Relaxed structures: MnHg2Ga2

Biaxial strain was applied to MnHg2Ga2 in the (001) plane. Positive strain is tensile. Indices refer to the conventional cell of the ordered crystal (Fmmm). The atoms and the rest of the lattice relaxed, so that the only stress is the imposed one.

MnHg2Ga2 (Fmmm), -1.2% biaxial strain in the (001) plane, spin-polarized, not the ground state, relaxed in PBEsol (GPAW):
{"group": "Fmmm", "cell": {"a": 5.831, "b": 7.461, "c": 8.936}, "sites": [["Ga", "8e", 0.25, 0.25, 0], ["Hg", "8d", 0.25, 0, 0.25], ["Mn", "4a", 0, 0, 0]]}

MnHg2Ga2 (Fmmm), -2.4% biaxial strain in the (001) plane, spin-polarized, not the ground state, relaxed in PBEsol (GPAW):
{"group": "Fmmm", "cell": {"a": 5.76, "b": 7.371, "c": 9.004}, "sites": [["Ga", "8e", 0.25, 0.25, 0], ["Hg", "8d", 0.25, 0, 0.25], ["Mn", "4a", 0, 0, 0]]}

MnHg2Ga2 (Fmmm), -3.6% biaxial strain in the (001) plane, spin-polarized, not the ground state, relaxed in PBEsol (GPAW):
{"group": "Fmmm", "cell": {"a": 5.689, "b": 7.28, "c": 9.072}, "sites": [["Ga", "8e", 0.25, 0.25, 0], ["Hg", "8d", 0.25, 0, 0.25], ["Mn", "4a", 0, 0, 0]]}

MnHg2Ga2 (Fmmm), -3.6% biaxial strain in the (001) plane, other dimensions held, spin-polarized, not the ground state, relaxed in PBEsol (GPAW):
{"group": "Fmmm", "cell": {"a": 5.689, "b": 7.28, "c": 8.87}, "sites": [["Ga", "8e", 0.25, 0.25, 0], ["Hg", "8d", 0.25, 0, 0.25], ["Mn", "4a", 0, 0, 0]]}
